Crystal record: CoCu3In4 (P4/mmm)

CoCu3In4 was built from CoCu3Al4 (P4/mmm) by replacing Al by In.

We optimised the atoms and lattice with plane-wave r2SCAN in VASP, keeping the symmetry. For comparison we relaxed it with PBEsol (VASP) and the machine-learned potential MACE-MPA-0.

Computing times, on virtual CPUs of a shared Intel Xeon server
Method | k-points | One run
r2SCAN (VASP) | 12×12×3 | not given
PBEsol (VASP) | 12×12×3 | not given
MACE-MPA-0 | n/a | under 1 s on 1 CPU
PBEsol+DMFT (w2dynamics) | 10×10×4 | 6.5 min on 8 CPUs
One run is the wall time to compute the 8-atom cell from scratch, at fixed geometry with those k-points, plus any analysis of its bands, orbitals and charges, which differs between methods. DMFT's k-points and times are for primitive cells, which can have fewer atoms, and one run covers its bands and all the iterations of its loop.

A machine-learned potential finds that this structure, once disturbed, distorts and gains at least 16 meV per atom. r2SCAN tends to overstate a metal's moments. Bulk CoCu3In4 was computed with parallel spins. At its relaxed geometry under PBEsol, one antiparallel start ends about 50 meV per magnetic atom higher, and no other order was tried. That test may not hold for r2SCAN, which finds much larger moments.

Property | Method and value
Formation energy (eV/atom) | r2SCAN gives 0.122, PBEsol gives 0.113, MACE-MPA-0 gives 0.125
Spin moment per atom (μB) | r2SCAN gives 0.11, PBEsol gives 0.08
Volume per atom (Å³) | r2SCAN gives 16.41, PBEsol gives 16.02, MACE-MPA-0 gives 16.95
Bulk modulus (GPa) | MACE-MPA-0 gives 86

It has no band gap in r2SCAN. Dynamical mean-field theory (PBEsol+DMFT in w2dynamics; U = 7.3 eV and J = 0.88 eV on Co d) describes the paramagnet at 600 K. Such results depend on U and J. The paramagnet is a Fermi liquid. It has a mass enhancement of 1.6 and no large unscreened d moment.

At 0 K, MACE-MPA-0 finds it unstable, with imaginary vibration in a supercell of 32 atoms (down to 46i cm⁻¹). In r2SCAN it is unstable against its elements.

The crystal is tetragonal (P4/mmm). Its primitive cell in extended XYZ format, in Å:
8
Lattice="3.298 0 0 0 3.298 0 0 0 12.0665" pbc="T T T"
In 1.649 1.649 1.45
In 1.649 1.649 10.617
In 1.649 1.649 4.504
In 1.649 1.649 7.563
Co 0 0 0
Cu 0 0 6.033
Cu 0 0 2.968
Cu 0 0 9.098